Crystal record: La4PdPSeS (P2/m)

This crystal was modelled from La4PtPS2 (P2/m) by replacing Pt by Pd, then replacing 50% of the S by Se in an ordered pattern.

Structure relaxed by r2SCAN in our DFT code. Relaxed separately: the hybrid HSE06 (our DFT code), PBEsol (our DFT code) and the machine-learned potential PET-OMAD-S.

Computing times, on virtual CPUs of a shared Intel Xeon server
Method | k-points | One run
r2SCAN (our DFT code) | 5×9×5 | 1.9 min on 1 CPU
PBEsol (our DFT code) | 5×9×5 | 1.7 min on 1 CPU
LAK (VASP) | 5×9×5 | not given
MS1 (VASP) | 5×9×5 | not given
HISS (our DFT code) | 4×7×4 | 73 s on 4 CPUs
HSE06 (our DFT code) | 4×7×4 | 1.7 min on 4 CPUs
PET-OMAD-S | n/a | under 1 s on 1 CPU
One run is the wall time to compute the 8-atom cell from scratch, at fixed geometry with those k-points, plus any analysis of its bands, orbitals and charges, which differs between methods.

The formation energy's elemental references include orthorhombic P and the S8 molecule. HSE06 tends to make a metal's bands too wide and its moments too large, so a GGA is often nearer to measurement. The density of states is a broadened average over interpolated bands, and can be 20% or more from the value at the Fermi level itself.

data_La4PdPSeS
_symmetry_space_group_name_H-M 'P2/m'
_symmetry_Int_Tables_number 10
_cell_length_a 7.403
_cell_length_b 4.238
_cell_length_c 7.425
_cell_angle_alpha 90
_cell_angle_beta 108.59
_cell_angle_gamma 90
loop_
_atom_site_label
_atom_site_fract_x
_atom_site_fract_y
_atom_site_fract_z
P1 0 0.5 0.5
Se1 0.5 0.5 0
S1 0.5 0 0.5
La1 0.2407 0 0.7385
La2 0.2499 0.5 0.2602
Pd1 0 0 0

Property | r2SCAN | HSE06 | PBEsol | PET-OMAD-S
Formation energy (eV/atom) | −1.805 | −1.791 | −1.594 | −1.581
Volume per atom (Å³) | 27.60 | 27.36 | 26.41 | 26.46
Bulk modulus (GPa) | 72 | 73 | 77 | 75
Density of states within 0.4 eV of E_F (states/eV per atom) | 0.64 | 0.47 | 0.61 | n/a
Shear modulus (GPa) | 31 | 35 | 33 | 26
Debye temperature from elasticity (K) | 251 | 262 | 257 | 227

It has no band gap in r2SCAN, and the states at the Fermi level are mainly La d. It has none in HISS or HSE06 either.

At 0 K, PBEsol finds no imaginary vibration at the zone centre.